Relaxed structures: MnNiCl6

In MnNiCl6, every Mn atom was replaced by Ti, Fe or Co. Each began in the structure of MnNiCl6, and the atoms and the lattice relaxed within its symmetry.

MnNiCl6 (P-31m), spin-polarized, relaxed in rev-vdW-DF2 (VASP):
{"group": "P-31m", "cell": {"a": 5.996, "c": 5.699}, "sites": [["Cl", "6k", 0, 0.3046, 0.2614], ["Mn", "1b", 0, 0, 0.5], ["Ni", "1a", 0, 0, 0]]}

MnNiCl6 (P-31m), spin-polarized, relaxed in vdW-DF-cx (SIESTA):
{"group": "P-31m", "cell": {"a": 5.87, "c": 5.631}, "sites": [["Cl", "6k", 0, 0.3115, 0.2597], ["Mn", "1b", 0, 0, 0.5], ["Ni", "1a", 0, 0, 0]]}

TiNiCl6 (P-31m), spin-polarized, relaxed in rev-vdW-DF2 (VASP):
{"group": "P-31m", "cell": {"a": 6.077, "c": 5.732}, "sites": [["Cl", "6k", 0, 0.3086, 0.2527], ["Ni", "1a", 0, 0, 0], ["Ti", "1b", 0, 0, 0.5]]}

TiNiCl6 (P-31m), spin-polarized, relaxed in vdW-DF-cx (SIESTA):
{"group": "P-31m", "cell": {"a": 5.964, "c": 5.669}, "sites": [["Cl", "6k", 0, 0.3143, 0.2515], ["Ni", "1a", 0, 0, 0], ["Ti", "1b", 0, 0, 0.5]]}

FeNiCl6 (P-31m), spin-polarized, relaxed in rev-vdW-DF2 (VASP) (doubtful):
{"group": "P-31m", "cell": {"a": 5.938, "c": 5.618}, "sites": [["Cl", "6k", 0, 0.3061, 0.2625], ["Fe", "1b", 0, 0, 0.5], ["Ni", "1a", 0, 0, 0]]}

FeNiCl6 (P-31m), spin-polarized, relaxed in vdW-DF-cx (SIESTA):
{"group": "P-31m", "cell": {"a": 5.827, "c": 5.656}, "sites": [["Cl", "6k", 0, 0.3173, 0.2441], ["Fe", "1b", 0, 0, 0.5], ["Ni", "1a", 0, 0, 0]]}

CoNiCl6 (P-31m), spin-polarized, relaxed in vdW-DF-cx (SIESTA):
{"group": "P-31m", "cell": {"a": 5.773, "c": 5.584}, "sites": [["Cl", "6k", 0, 0.3075, 0.2576], ["Co", "1b", 0, 0, 0.5], ["Ni", "1a", 0, 0, 0]]}
